Hexagonal Lu2GdFe7Si2 from first principles

The starting structure is that of Lu3Ni7B2 (P63/mmc), with the Lu on one of its sites replaced by Gd, B replaced by Si, and Ni replaced by Fe.

VASP relaxed the atoms and the lattice in PBE+U, with PBE PAW potentials (Si, Fe_pv, Gd, Lu_3), a 520 eV cutoff, Gaussian smearing of 0.1 eV, U = 6 eV on Gd f and 6×6×2 k-points along the computed cell's own vectors. The spins are collinear and spin–orbit coupling is left out, so no moment has an orbital part. An atom's moment is the part within a sphere round it, so the atoms' moments needn't add up to the cell's. In a test, such moments on V to Ni lay typically 0.2 to 0.4 μB from measured ordered moments. In a test, a search of spin orders like the one below ended with antiparallel spins for three in four known antiferromagnets, and with parallel ones for seven in eight ferromagnets.

Computing times, on virtual CPUs of a shared Intel Xeon server
Method | k-points | Work | Runs | Total CPU time
PBE+U (VASP) | 6×6×2 | 1 cell of 24 atoms, relaxed | 3 | 18 h
A total includes any relaxation, mostly from another method's geometry, and further runs for band edges, spin states, other properties or references, whose cells and meshes can differ.

The PBE+U formation energy is against the pure elements, each relaxed by the same method, and has no fitted corrections. In a test on known compounds, such values lay typically 0.05 eV per atom from measured enthalpies, and over 0.18 in one case of ten. It doesn't show whether the crystal is stable against other compounds.

Net spin moment of the 24-atom cell: PBE+U gives 8.45 μB
Formation energy: PBE+U gives −0.370 eV/atom
Volume: PBE+U gives 14.87 Å³ per atom

In PBE+U the state given has antiparallel spins that don't cancel, and no gap or one of under 0.1 eV. Its spins started with sizes of 3 μB on Fe and 7 μB on Gd. The crystal was first relaxed from a start with the spin of Gd opposed to those of the 3d metals, and one other pattern of signs was then tried at that geometry. The first state is the one given. The other had antiparallel spins that don't cancel, with a net moment of 36.52 μB for this cell, and lay 32 meV per atom of Fe or Gd above it. An order that wasn't tried may lie lower. The relaxation kept the symmetry of the atoms and their starting spins. Any distortions of under 0.02 Å were then averaged out.

The crystal is hexagonal, P63/mmc (No. 194), with a = 5.130 Å, c = 15.658 Å. These and the sites are of the conventional cell, and the computed one has 24 atoms.

Element | Site | Position | Spin moment in PBE+U (μB)
Si | 2c | 1/3, 2/3, 1/4 | −0.06
Si | 2b | 0, 0, 1/4 | −0.08
Fe | 2a | 0, 0, 0 | 2.12
Fe | 12k | 0.1665, 0.3330, 0.1286 | 1.85
Gd | 2d | 2/3, 1/3, 1/4 | −7.07
Lu | 4f | 2/3, 1/3, 0.0367 | −0.40